Relaxed structures: MnFe3

In MnFe3, every Fe atom was replaced by Co, Ni or Ru. Each began in the structure of MnFe3, and the atoms and the lattice relaxed within its symmetry.

MnFe3 (P2/m), spin-polarized, relaxed in PBE (GPAW):
{"group": "P2/m", "cell": {"a": 2.433, "b": 4.016, "c": 4.707, "beta": 99.71}, "sites": [["Fe", "1e", 0.5, 0.5, 0], ["Fe", "2m", 0.2508, 0, 0.2516], ["Mn", "1f", 0, 0.5, 0.5]]}

MnFe3 (P2/m), spin-polarized, relaxed in rSCAN (VASP) (doubtful):
{"group": "P2/m", "cell": {"a": 2.509, "b": 4.098, "c": 4.895, "beta": 100.07}, "sites": [["Fe", "1e", 0.5, 0.5, 0], ["Fe", "2m", 0.2917, 0, 0.2448], ["Mn", "1f", 0, 0.5, 0.5]]}

MnNi3 (Pmmm), spin-polarized, relaxed in PBE (GPAW) (doubtful):
{"group": "Pmmm", "cell": {"a": 2.585, "b": 3.49, "c": 5.086}, "sites": [["Mn", "1h", 0.5, 0.5, 0.5], ["Ni", "1f", 0.5, 0.5, 0], ["Ni", "2q", 0, 0, 0.2421]]}

MnRu3 (Pmmm), spin-polarized, relaxed in rSCAN (VASP) (doubtful):
{"group": "Pmmm", "cell": {"a": 2.702, "b": 3.773, "c": 5.304}, "sites": [["Mn", "1h", 0.5, 0.5, 0.5], ["Ru", "1f", 0.5, 0.5, 0], ["Ru", "2q", 0, 0, 0.2485]]}

MnRu3 (P2/m), held on the lattice of MnFe3, spin-polarized, relaxed in PBE (GPAW):
{"group": "P2/m", "cell": {"a": 2.433, "b": 4.016, "c": 4.707, "beta": 99.71}, "sites": [["Mn", "1f", 0, 0.5, 0.5], ["Ru", "1e", 0.5, 0.5, 0], ["Ru", "2m", 0.1452, 0, 0.2595]]}
